Relaxed structures: SnSiO4

In SnSiO4, one Sn atom in 4 was replaced by In or Sb. All runs used one cell of 24 atoms, in which the atoms and the lattice relaxed.

SnSiO4 (Cmmm), relaxed in LDA (Quantum ESPRESSO):
{"group": "Cmmm", "cell": {"a": 6.222, "b": 6.378, "c": 2.934}, "sites": [["O", "4g", 0.2198, 0.5, 0], ["O", "4j", 0, 0.1772, 0.5], ["Si", "2a", 0, 0, 0], ["Sn", "2c", 0, 0.5, 0.5]]}

In substituting for Sn in SnSiO4 (Cmmm), 1 in 4, relaxed in LDA (Quantum ESPRESSO):
{"group": "Immm", "cell": {"a": 6.256, "b": 6.433, "c": 11.71}, "sites": [["In", "2d", 0, 0.5, 0], ["O", "4g", 0, 0.1731, 0], ["O", "4h", 0, 0.1769, 0.5], ["O", "8l", 0, 0.1775, 0.2463], ["O", "8m", 0.2184, 0.5, 0.3748], ["O", "8m", 0.2274, 0.5, 0.1282], ["Si", "4i", 0, 0, 0.1217], ["Si", "4i", 0, 0, 0.373], ["Sn", "2b", 0, 0.5, 0.5], ["Sn", "4j", 0, 0.5, 0.2479]]}

Sb substituting for Sn in SnSiO4 (Cmmm), 1 in 4, relaxed in LDA (Quantum ESPRESSO):
{"group": "Immm", "cell": {"a": 6.274, "b": 6.413, "c": 11.791}, "sites": [["O", "4g", 0, 0.1734, 0], ["O", "4h", 0, 0.1767, 0.5], ["O", "8l", 0, 0.1776, 0.2484], ["O", "8m", 0.2194, 0.5, 0.3753], ["O", "8m", 0.2241, 0.5, 0.1277], ["Sb", "2d", 0, 0.5, 0], ["Si", "4i", 0, 0, 0.1265], ["Si", "4i", 0, 0, 0.3746], ["Sn", "2b", 0, 0.5, 0.5], ["Sn", "4j", 0, 0.5, 0.2508]]}
